Crystal record: CoPtPd2Si5 (P3m1)

This crystal was derived from CoPtNi2Si5 (P3m1; itself made from NiSi2 by substitution) by replacing Ni by Pd.

How was it computed?
We optimised the atoms and lattice with plane-wave r2SCAN in our DFT code, keeping the symmetry. We then ran the hybrid HSE06 (our DFT code) and RPA@r2SCAN (VASP) on the result. For comparison we relaxed it with PBEsol (our DFT code).

Computing times, on virtual CPUs of a shared AMD EPYC server
Method | k-points | One run
r2SCAN (our DFT code) | 10×10×4 | 90 s on 1 CPU
r2SCAN (VASP) | 10×10×4 | not given
PBEsol (our DFT code) | 10×10×4 | 49 s on 1 CPU
OFR2 (VASP) | 10×10×4 | not given
r2SCAN+rVV10 (our DFT code) | 10×10×4 | 2.5 min on 2 CPUs
HSE06 (our DFT code) | 10×10×4 | 1.8 min on 8 CPUs
HSEsol (our DFT code) | 10×10×4 | 70 s on 8 CPUs
RPA@r2SCAN (VASP) | n/a | not given
One run is the wall time to compute the 9-atom cell from scratch, at fixed geometry with those k-points, plus any analysis of its bands, orbitals and charges, which differs between methods. The RPA's time for a cell covers about twenty starts of its program, on the primitive cell and several k-meshes, which count as one run.

The properties listed below are for a state with no moment on Co. The RPA's numerical error is about 5 meV per atom in a crystal with a clear gap and 15 in one without, or at times three times that, so it doesn't resolve smaller differences. Its formation energies count from magnetic elements whose own energies can be 0.1 to 0.2 eV per atom off. HSE06 tends to make a metal's bands too wide and its moments too large, so a GGA is often nearer to measurement. The density of states is a broadened average over interpolated bands, and can be 20% or more from the value at the Fermi level itself.

Where are the atoms?
The crystal is trigonal (P3m1). Its primitive cell in fractional coordinates:
a, b, c = 3.735, 3.735, 11.351 Å; α, β, γ = 90°, 90°, 120°
Si 0.6667 0.3333 0.139
Si 0.3333 0.6667 0.4152
Si 0.6667 0.3333 0.5525
Si 0 0 0.7715
Si 0.3333 0.6667 0.8835
Co 0.6667 0.3333 0.363
Pd 0 0 0.9869
Pd 0.3333 0.6667 0.6609
Pt 0 0 0.2276

What does the calculation predict?
Method | Formation energy (eV/atom) | Volume per atom (Å³) | Density of states at E_F (states/eV per atom)
r2SCAN | −0.266 | 15.24 | 0.35
HSE06 | n/a | n/a | 0.28
PBEsol | −0.374 | 15.08 | 0.39
RPA@r2SCAN | −0.200 | n/a | n/a

It has no band gap in r2SCAN. It has none in HSE06 or HSEsol either.

What is known of its stability?
At 0 K, the machine-learned potential PET-OMat-S finds it unstable against strain.